FeIrRh3 (Cm)

This crystal was modelled from FeIr4 (I4/m) by replacing 75% of the Ir by Rh in an ordered pattern.

Structure relaxed by r2SCAN in a DFT program. Relaxed separately: the hybrid HSE06 and PBEsol.

Computing times, on virtual CPUs of a shared AMD EPYC server
Method | k-points | One run
r2SCAN | 12×12×12 | 4 min on 4 CPUs
PBEsol | 12×12×12 | 3 min on 2 CPUs
HSE06 | 10×10×10 | 2.2 min on 16 CPUs
PBEsol+DMFT (w2dynamics) | 10×10×10 | not given
One run is the wall time to compute the 5-atom cell from scratch, at fixed geometry with those k-points, plus any analysis of its bands, orbitals and charges, which differs between methods. DMFT's k-points and times are for primitive cells, which can have fewer atoms, and one run covers its bands and all the iterations of its loop.

r2SCAN tends to overstate a metal's moments. HSE06 tends to make a metal's bands too wide and its moments too large, so a GGA is often nearer to measurement. Bulk FeIrRh3 was computed with parallel spins. At its relaxed geometry under PBEsol, the lower of two antiparallel starts ends about 50 meV per magnetic atom lower, so the moment, gap and stability given are not the ground state's. That test may not hold for r2SCAN, which finds much larger moments.

data_FeIrRh3
_symmetry_space_group_name_H-M 'Cm'
_symmetry_Int_Tables_number 8
_cell_length_a 8.45
_cell_length_b 3.811
_cell_length_c 5.976
_cell_angle_alpha 90
_cell_angle_beta 134.94
_cell_angle_gamma 90
loop_
_atom_site_label
_atom_site_fract_x
_atom_site_fract_y
_atom_site_fract_z
Fe1 0.9999 0 0.0004
Rh1 0.6029 0 0.4006
Rh2 0.3985 0 0.5982
Ir1 0.8022 0 0.1997
Rh3 0.1965 0 0.8012

Formation energy (eV/atom): r2SCAN gives −0.071, HSE06 gives −0.168, PBEsol gives −0.027
Spin moment per atom (μB): r2SCAN gives 0.80, HSE06 gives 0.90, PBEsol gives 0.57
Volume per atom (Å³): r2SCAN gives 13.62, HSE06 gives 13.58, PBEsol gives 13.23
Bulk modulus (GPa): PBEsol gives 274

It has no band gap in r2SCAN. It has none in HSE06 either. Dynamical mean-field theory (PBEsol+DMFT in w2dynamics; U = 6.6 eV and J = 0.82 eV on Fe d; U = 4.5 eV and J = 0.67 eV on Rh d) describes the paramagnet at 600 K. Such results depend on U and J. The paramagnet is a bad metal, in which d electrons of Fe scatter too strongly to form quasiparticles, so it has no mass enhancement. It has unscreened d moments of up to 2.4 μB.

At 0 K, r2SCAN finds no imaginary vibration at the zone centre. Its r2SCAN energy of mixing from FeIr4 and FeRh4 in the I4/m structure is −9 meV/atom.